PbGe4S2Se3 (R3m)

This crystal was derived from SnGe4S2Se3 (R3m; itself made from GeSe by substitution) by replacing Sn by Pb.

Method
Our DFT code relaxed the cell in PBEsol, with our DFT code's soft PAW datasets, plane waves to 420 eV, Gaussian smearing of 0.02 eV. A copy was also relaxed with the hybrid HSE06 (our DFT code) and the machine-learned potential PET-OMat-S.

Computing times, on virtual CPUs of a shared Intel Xeon server
Method | k-points | One run
PBEsol (our DFT code) | 7×7×7 | 3.2 min on 1 CPU
TASK (VASP) | 7×7×7 | not given
r2SCAN (our DFT code) | 7×7×7 | 3.5 min on 1 CPU
HSE03 (VASP) | 4×4×4 | not given
HSE06 (our DFT code) | 4×4×4 | 3 min on 4 CPUs
PET-OMat-S | n/a | under 1 s on 1 CPU
One run is the wall time to compute the 10-atom cell from scratch, at fixed geometry with those k-points, plus any analysis of its bands, orbitals and charges, which differs between methods. Semilocal runs correct the energies, forces and stresses of HSE06 (our DFT code) for a coarse k-mesh, and a single run's time leaves them out.

Spin-orbit coupling is left out of the properties listed below, though the crystal holds Pb. The formation energy's elemental references include the S8 molecule. The HSE06 k-mesh is coarse, which can put its gap about 0.1 eV off.

Properties
Band gap (eV): PBEsol gives 0.25, HSE06 gives 0.78
Formation energy (eV/atom): PBEsol gives −0.303, HSE06 gives −0.226, PET-OMat-S gives −0.273
Volume per atom (Å³): PBEsol gives 22.01, HSE06 gives 23.48, PET-OMat-S gives 23.96
Bulk modulus (GPa): PET-OMat-S gives 35
Harmonic-mean electron mass (m_e): HSE06 gives 0.243
Highest TO phonon at Γ (cm⁻¹): PBEsol gives 241, PET-OMat-S gives 251

The PBEsol gap is so narrow that the bands may be crossed or inverted.

Stability
The polar vibrations of monochalcogenides of Ge, Sn or Pb are sensitive to the pseudopotential, the basis and, with a narrow gap or none, the k-mesh. Under one functional, two programs can differ on them by tens of cm⁻¹, and even on whether the cell is stable, so a difference between methods needn't come from the functional. At 0 K, PBEsol finds no imaginary vibration at the zone centre.

Structure
{"space_group": "R3m (No. 160, hexagonal axes)", "abc_angstrom": [3.925, 3.925, 49.49], "angles": [90, 90, 120], "sites": [["S", "3a", 0, 0, 0.6965], ["S", "3a", 0, 0, 0.5048], ["Ge", "3a", 0, 0, 0.9958], ["Ge", "3a", 0, 0, 0.8036], ["Ge", "3a", 0, 0, 0.1972], ["Ge", "3a", 0, 0, 0.5966], ["Se", "3a", 0, 0, 0.1082], ["Se", "3a", 0, 0, 0.9009], ["Se", "3a", 0, 0, 0.3001], ["Pb", "3a", 0, 0, 0.3964]]}